Relaxed structures: Ca6BiSiN2

In Ca6BiSiN2, every Si atom was replaced by Sn, Sb or Pb. Each began in the structure of Ca6BiSiN2, and the atoms and the lattice relaxed within its symmetry.

Ca6BiSiN2 (Fm-3m), relaxed in AM05 (VASP):
{"group": "Fm-3m", "cell": {"a": 9.608}, "sites": [["Bi", "4b", 0, 0, 0.5], ["Ca", "24d", 0, 0.25, 0.25], ["N", "8c", 0.25, 0.25, 0.25], ["Si", "4a", 0, 0, 0]]}

Ca6BiSiN2 (Fm-3m), relaxed in r2SCAN+SOC (our DFT code):
{"group": "Fm-3m", "cell": {"a": 9.662}, "sites": [["Bi", "4b", 0, 0, 0.5], ["Ca", "24d", 0, 0.25, 0.25], ["N", "8c", 0.25, 0.25, 0.25], ["Si", "4a", 0, 0, 0]]}

Ca6SnBiN2 (Fm-3m), relaxed in PBEsol (our DFT code):
{"group": "Fm-3m", "cell": {"a": 9.679}, "sites": [["Bi", "4b", 0, 0, 0.5], ["Ca", "24d", 0, 0.25, 0.25], ["N", "8c", 0.25, 0.25, 0.25], ["Sn", "4a", 0, 0, 0]]}

Ca6SnBiN2 (Fm-3m), relaxed in AM05 (VASP):
{"group": "Fm-3m", "cell": {"a": 9.711}, "sites": [["Bi", "4b", 0, 0, 0.5], ["Ca", "24d", 0, 0.25, 0.25], ["N", "8c", 0.25, 0.25, 0.25], ["Sn", "4a", 0, 0, 0]]}

Ca6SnBiN2 (Fm-3m), relaxed in LDA (CP2K):
{"group": "Fm-3m", "cell": {"a": 9.6}, "sites": [["Bi", "4b", 0, 0, 0.5], ["Ca", "24d", 0, 0.25, 0.25], ["N", "8c", 0.25, 0.25, 0.25], ["Sn", "4a", 0, 0, 0]]}

Ca6BiSbN2 (Fm-3m), relaxed in r2SCAN (our DFT code):
{"group": "Fm-3m", "cell": {"a": 9.732}, "sites": [["Bi", "4b", 0, 0, 0.5], ["Ca", "24d", 0, 0.25, 0.25], ["N", "8c", 0.25, 0.25, 0.25], ["Sb", "4a", 0, 0, 0]]}

Ca6BiSbN2 (Fm-3m), relaxed in PBEsol (our DFT code):
{"group": "Fm-3m", "cell": {"a": 9.647}, "sites": [["Bi", "4b", 0, 0, 0.5], ["Ca", "24d", 0, 0.25, 0.25], ["N", "8c", 0.25, 0.25, 0.25], ["Sb", "4a", 0, 0, 0]]}

Ca6BiSbN2 (Fm-3m), relaxed in AM05 (VASP):
{"group": "Fm-3m", "cell": {"a": 9.676}, "sites": [["Bi", "4b", 0, 0, 0.5], ["Ca", "24d", 0, 0.25, 0.25], ["N", "8c", 0.25, 0.25, 0.25], ["Sb", "4a", 0, 0, 0]]}

Ca6BiSbN2 (Fm-3m), relaxed in LDA (CP2K):
{"group": "Fm-3m", "cell": {"a": 9.567}, "sites": [["Bi", "4b", 0, 0, 0.5], ["Ca", "24d", 0, 0.25, 0.25], ["N", "8c", 0.25, 0.25, 0.25], ["Sb", "4a", 0, 0, 0]]}

Ca6BiPbN2 (Fm-3m), relaxed in PBEsol (our DFT code):
{"group": "Fm-3m", "cell": {"a": 9.702}, "sites": [["Bi", "4b", 0, 0, 0.5], ["Ca", "24d", 0, 0.25, 0.25], ["N", "8c", 0.25, 0.25, 0.25], ["Pb", "4a", 0, 0, 0]]}

Ca6BiPbN2 (Fm-3m), relaxed in AM05 (VASP):
{"group": "Fm-3m", "cell": {"a": 9.737}, "sites": [["Bi", "4b", 0, 0, 0.5], ["Ca", "24d", 0, 0.25, 0.25], ["N", "8c", 0.25, 0.25, 0.25], ["Pb", "4a", 0, 0, 0]]}

Ca6BiPbN2 (Fm-3m), relaxed in r2SCAN+SOC (our DFT code):
{"group": "Fm-3m", "cell": {"a": 9.776}, "sites": [["Bi", "4b", 0, 0, 0.5], ["Ca", "24d", 0, 0.25, 0.25], ["N", "8c", 0.25, 0.25, 0.25], ["Pb", "4a", 0, 0, 0]]}

Ca6BiPbN2 (Fm-3m), relaxed in LDA (CP2K):
{"group": "Fm-3m", "cell": {"a": 9.61}, "sites": [["Bi", "4b", 0, 0, 0.5], ["Ca", "24d", 0, 0.25, 0.25], ["N", "8c", 0.25, 0.25, 0.25], ["Pb", "4a", 0, 0, 0]]}
